Relaxed structures: InSe

In InSe, one In atom in 14 (site 1 of 2) was replaced by Si, Ge or Cd. All runs used one cell of 28 atoms, in which the atoms and the lattice relaxed.

Si substituting for In (site 1 of 2) in InSe (R3m), 1 in 14, relaxed in PBE+D3(BJ):
{"group": "R3", "cell": {"a": 10.669, "c": 24.779}, "sites": [["In", "3a", 0, 0, 0.9933], ["In", "9b", 0.0488, 0.8141, 0.667], ["In", "9b", 0.0538, 0.8192, 0.5543], ["In", "9b", 0.1412, 0.4323, 0.888], ["In", "9b", 0.1422, 0.4301, 0.0006], ["Se", "3a", 0, 0, 0.167], ["Se", "3a", 0, 0, 0.3861], ["Se", "9b", 0.0427, 0.8269, 0.8429], ["Se", "9b", 0.0451, 0.812, 0.0484], ["Se", "9b", 0.144, 0.4275, 0.3868], ["Se", "9b", 0.1467, 0.4251, 0.1667], ["Si", "3a", 0, 0, 0.8857]]}

Ge substituting for In (site 1 of 2) in InSe (R3m), 1 in 14, spin-polarized, relaxed in PBE+D3(BJ):
{"group": "R3", "cell": {"a": 10.662, "c": 24.84}, "sites": [["Ge", "3a", 0, 0, 0.8835], ["In", "3a", 0, 0, 0.9988], ["In", "9b", 0.0478, 0.8088, 0.6668], ["In", "9b", 0.0506, 0.8109, 0.5544], ["In", "9b", 0.1424, 0.4269, 0.8881], ["In", "9b", 0.1436, 0.4267, 0.0006], ["Se", "3a", 0, 0, 0.17], ["Se", "3a", 0, 0, 0.3848], ["Se", "9b", 0.046, 0.8144, 0.8359], ["Se", "9b", 0.0462, 0.8074, 0.0532], ["Se", "9b", 0.1428, 0.4285, 0.3847], ["Se", "9b", 0.144, 0.4273, 0.1693]]}

Cd substituting for In (site 1 of 2) in InSe (R3m), 1 in 14, relaxed in PBE+D3(BJ):
{"group": "R3", "cell": {"a": 10.74, "c": 24.478}, "sites": [["Cd", "3a", 0, 0, 0.8828], ["In", "3a", 0, 0, 0.9963], ["In", "9b", 0.0461, 0.807, 0.5538], ["In", "9b", 0.047, 0.8088, 0.668], ["In", "9b", 0.143, 0.4283, 0.0014], ["In", "9b", 0.1432, 0.4276, 0.8871], ["Se", "3a", 0, 0, 0.1697], ["Se", "3a", 0, 0, 0.3863], ["Se", "9b", 0.0471, 0.8112, 0.0521], ["Se", "9b", 0.049, 0.8055, 0.8354], ["Se", "9b", 0.1416, 0.4292, 0.1697], ["Se", "9b", 0.1426, 0.429, 0.3863]]}
